Relaxed structures: Pt6GeSi2

Biaxial strain was applied to Pt6GeSi2 in the (0001) plane. Positive strain is tensile. The atoms and the rest of the lattice relaxed, so that the only stress is the imposed one.

Pt6GeSi2 (P-6), unstable to distortion according to a learned potential, relaxed in rev-vdW-DF2 (CP2K):
{"group": "P-6", "cell": {"a": 6.601, "c": 3.614}, "sites": [["Ge", "1e", "2/3", "1/3", 0], ["Pt", "3j", 0.0014, 0.27, 0], ["Pt", "3k", 0.0192, 0.6251, 0.5], ["Si", "1b", 0, 0, 0.5], ["Si", "1c", "1/3", "2/3", 0]]}

Pt6GeSi2 (P-6), -1.5% biaxial strain in the (0001) plane, relaxed in r2SCAN (VASP):
{"group": "P-6", "cell": {"a": 6.437, "c": 3.702}, "sites": [["Ge", "1e", "2/3", "1/3", 0], ["Pt", "3j", 0.0016, 0.2676, 0], ["Pt", "3k", 0.0187, 0.6239, 0.5], ["Si", "1b", 0, 0, 0.5], ["Si", "1c", "1/3", "2/3", 0]]}

Pt6GeSi2 (P-6), -1.5% biaxial strain in the (0001) plane, relaxed in PBEsol (VASP):
{"group": "P-6", "cell": {"a": 6.442, "c": 3.642}, "sites": [["Ge", "1e", "2/3", "1/3", 0], ["Pt", "3j", 0.0021, 0.2674, 0], ["Pt", "3k", 0.0169, 0.6214, 0.5], ["Si", "1b", 0, 0, 0.5], ["Si", "1c", "1/3", "2/3", 0]]}

Pt6GeSi2 (P-6), +1.5% biaxial strain in the (0001) plane, relaxed in r2SCAN (VASP):
{"group": "P-6", "cell": {"a": 6.633, "c": 3.533}, "sites": [["Ge", "1e", "2/3", "1/3", 0], ["Pt", "3j", 0.2735, 0.0008, 0], ["Pt", "3k", 0.0194, 0.6287, 0.5], ["Si", "1b", 0, 0, 0.5], ["Si", "1c", "1/3", "2/3", 0]]}

Pt6GeSi2 (P-6), +1.5% biaxial strain in the (0001) plane, relaxed in PBEsol (VASP):
{"group": "P-6", "cell": {"a": 6.638, "c": 3.468}, "sites": [["Ge", "1e", "2/3", "1/3", 0], ["Pt", "3j", 0.001, 0.2753, 0], ["Pt", "3k", 0.0151, 0.6272, 0.5], ["Si", "1b", 0, 0, 0.5], ["Si", "1c", "1/3", "2/3", 0]]}

Pt6GeSi2 (P-6), +3% biaxial strain in the (0001) plane, relaxed in r2SCAN (VASP):
{"group": "P-6", "cell": {"a": 6.731, "c": 3.449}, "sites": [["Ge", "1e", "2/3", "1/3", 0], ["Pt", "3j", 0.2788, 0.0005, 0], ["Pt", "3k", 0.0169, 0.6314, 0.5], ["Si", "1b", 0, 0, 0.5], ["Si", "1c", "1/3", "2/3", 0]]}

Pt6GeSi2 (P-6), +3% biaxial strain in the (0001) plane, relaxed in PBEsol (VASP):
{"group": "P-6", "cell": {"a": 6.736, "c": 3.381}, "sites": [["Ge", "1e", "2/3", "1/3", 0], ["Pt", "3j", 0.0009, 0.2808, 0], ["Pt", "3k", 0.0136, 0.6306, 0.5], ["Si", "1b", 0, 0, 0.5], ["Si", "1c", "1/3", "2/3", 0]]}

Pt6GeSi2 (P-6), +3% biaxial strain in the (0001) plane, relaxed in rev-vdW-DF2 (CP2K):
{"group": "P-6", "cell": {"a": 6.799, "c": 3.442}, "sites": [["Ge", "1e", "2/3", "1/3", 0], ["Pt", "3j", 0.001, 0.28, 0], ["Pt", "3k", 0.016, 0.6315, 0.5], ["Si", "1b", 0, 0, 0.5], ["Si", "1c", "1/3", "2/3", 0]]}

Pt6GeSi2 (P-6), +3% biaxial strain in the (0001) plane, other dimensions held, relaxed in r2SCAN (VASP):
{"group": "P-6", "cell": {"a": 6.731, "c": 3.617}, "sites": [["Ge", "1e", "2/3", "1/3", 0], ["Pt", "3j", 0.0029, 0.2841, 0], ["Pt", "3k", 0.0142, 0.6378, 0.5], ["Si", "1b", 0, 0, 0.5], ["Si", "1c", "1/3", "2/3", 0]]}

Pt6GeSi2 (P-6), +3% biaxial strain in the (0001) plane, other dimensions held, relaxed in PBEsol (VASP):
{"group": "P-6", "cell": {"a": 6.736, "c": 3.555}, "sites": [["Ge", "1e", "2/3", "1/3", 0], ["Pt", "3j", 0.0023, 0.2823, 0], ["Pt", "3k", 0.0146, 0.6353, 0.5], ["Si", "1b", 0, 0, 0.5], ["Si", "1c", "1/3", "2/3", 0]]}
